Monoclinic KAsF6 from first principles

The starting structure is a calculated one from the Alexandria database (agm005732012).

HSE06: hybrid DFT, gave the structure
r2SCAN: meta-GGA DFT, relaxed for itself
PET-MAD-S 1.6: machine-learned potential, relaxed for itself
r2SCAN+D4: meta-GGA DFT, relaxed for itself

Computing times, on virtual CPUs of a shared AMD EPYC server
Method | k-points | One run
HSE06 | 5×5×6 | 2.2 min on 2 CPUs
r2SCAN | 5×5×6 | 48 s on 1 CPU
r2SCAN+D4 | 5×5×6 | 31 s on 1 CPU
HISS | 3×3×4 | 78 s on 1 CPU
PET-MAD-S 1.6 | n/a | under 1 s on 1 CPU
One run is the wall time to compute the 8-atom cell from scratch, at fixed geometry with those k-points, plus any analysis of its bands, orbitals and charges, which differs between methods.

data_KAsF6
_symmetry_space_group_name_H-M 'C2/m'
_symmetry_Int_Tables_number 12
_cell_length_a 7.954
_cell_length_b 7.782
_cell_length_c 5.232
_cell_angle_alpha 90
_cell_angle_beta 126.52
_cell_angle_gamma 90
loop_
_atom_site_label
_atom_site_fract_x
_atom_site_fract_y
_atom_site_fract_z
F1 0.239 0 0.669
F2 0.4446 0.1577 0.1729
K1 0 0 0
As1 0 0.5 0

As has 6 F at 1.73 to 1.74 Å.

At 0 K, PBEsol in a DFT program finds it unstable, with imaginary vibration at the zone centre (down to 38i cm⁻¹).

Property | HSE06 | r2SCAN | PET-MAD-S 1.6 | r2SCAN+D4
Band gap (eV) | 8.30 | 6.57 | n/a | 6.57
Formation energy (eV/atom) | −2.543 | −2.627 | −2.642 | −2.642
Volume per atom (Å³) | 16.26 | 15.01 | 14.82 | 14.68
Harmonic-mean electron mass (m_e) | n/a | 0.881 | n/a | 0.876
Highest TO phonon at Γ (cm⁻¹) | n/a | n/a | 691 | n/a

In HSE06 the gap is indirect.

A sample of this composition has been made, with a cell that fits R-3 (quoted by Mazej et al., 2007).